Trigonal Cs2Tl2Cl3F3 from first principles

The starting structure is that of CsTlCl3 (Fm-3m), with 1/2 of the Cl replaced by F in one ordered arrangement.

The DFT code relaxed the cell in PBE, with the DFT code's soft PAW datasets, plane waves to 420 eV, Gaussian smearing of 0.02 eV. That geometry also served for the hybrid HSE06. A copy was also relaxed with the machine-learned potential PET-MAD-S 1.6.

Computing times, on virtual CPUs of a shared Intel Xeon (Granite Rapids) server
Method | k-points | One run
PBE | 4×4×4 | 72 s on 1 CPU
r2SCAN | 4×4×4 | 47 s on 1 CPU
HSE06 | 2×2×2 | 1.7 min on 1 CPU
PET-MAD-S 1.6 | n/a | under 1 s on 1 CPU
One run is the wall time to compute the 10-atom cell from scratch, at fixed geometry with those k-points, plus any analysis of its bands, orbitals and charges, which differs between methods.

Spin-orbit coupling is left out of the properties listed below, though the crystal holds Tl.

The crystal is trigonal (R3m). Its primitive cell in extended XYZ format, in Å:
10
Lattice="3.7362 2.1571 6.0483 -3.7362 2.1571 6.0483 0 -4.3142 6.0483" pbc="T T T"
F -2.209 1.275 7.609
F 0 -2.55 7.609
F 2.209 1.275 7.609
Cl 1.882 -1.087 10.8
Cl -1.882 -1.087 10.8
Cl 0 2.174 10.8
Cs 0 0 13.683
Cs 0 0 4.106
Tl 0 0 8.445
Tl 0 0 0.192

Tl has 3 Cl at 2.61 to 3.21 and 3 F at 2.23 to 2.68 Å.

Property | Method and value
Band gap (eV) | PBE gives 2.22, HSE06 gives 3.20
Formation energy (eV/atom) | PBE gives −1.801, PET-MAD-S 1.6 gives −2.023
Volume per atom (Å³) | PBE gives 29.25, PET-MAD-S 1.6 gives 27.59
Harmonic-mean electron mass (m_e) | PBE gives 0.673
Harmonic-mean hole mass (m_e) | PBE gives 1.11
Mean electronic permittivity | PBE gives 3.23

In PBE the gap is indirect; the valence edge is mainly F p, Tl s and Cl p.

At 0 K, PBE finds it unstable, with imaginary vibration at the zone centre (down to 37i cm⁻¹).